Orthorhombic Zr3Ag3Hg2 from first principles

The starting structure is that of Ag3Sn (Pmmn), with Sn replaced by Hg and half of the Ag replaced by Zr in one ordered arrangement.

Method
PBEsol: plane-wave DFT, gave the structure
PET-MAD-S 1.6: machine-learned potential, relaxed for itself
r2SCAN: meta-GGA DFT, relaxed for itself

Computing times, on virtual CPUs of a shared Intel Xeon (Granite Rapids) server
Method | k-points | One run
PBEsol | 7×6×7 | 3.5 min on 1 CPU
r2SCAN | 7×6×7 | 2.4 min on 2 CPUs
PET-MAD-S 1.6 | n/a | under 1 s on 1 CPU
One run is the wall time to compute the 8-atom cell from scratch, at fixed geometry with those k-points, plus any analysis of its bands, orbitals and charges, which differs between methods.

A machine-learned potential finds that this structure, once disturbed, distorts and gains at least 49 meV per atom. The density of states is a broadened average over interpolated bands, and can be 20% or more from the value at the Fermi level itself. The k-mesh alone can make changes of about 3% in the density of states, so its trend here is hardly resolved.

Structure
The crystal is orthorhombic (Pmm2). Its primitive cell in fractional coordinates:
a, b, c = 4.956, 5.871, 5.351 Å; α, β, γ = 90°, 90°, 90°
Zr 0.5 0 0.6505
Zr 0.5 0.2455 0.157
Zr 0.5 0.7545 0.157
Ag 0 0.5 0.3505
Ag 0 0.2573 0.8431
Ag 0 0.7427 0.8431
Hg 0 0 0.3358
Hg 0.5 0.5 0.663

Properties
Formation energy (eV/atom): PBEsol gives −0.057, PET-MAD-S 1.6 gives −0.005, r2SCAN gives 0.002
Volume per atom (Å³): PBEsol gives 19.46, PET-MAD-S 1.6 gives 20.18, r2SCAN gives 20.22
Density of states at E_F (states/eV per atom): PBEsol gives 0.62, r2SCAN gives 0.55

It has no band gap in PBEsol, and the states at the Fermi level are mainly Zr d.

Stability
At 0 K, PET-MAD-S 1.6 finds a vibration that is very soft or unstable.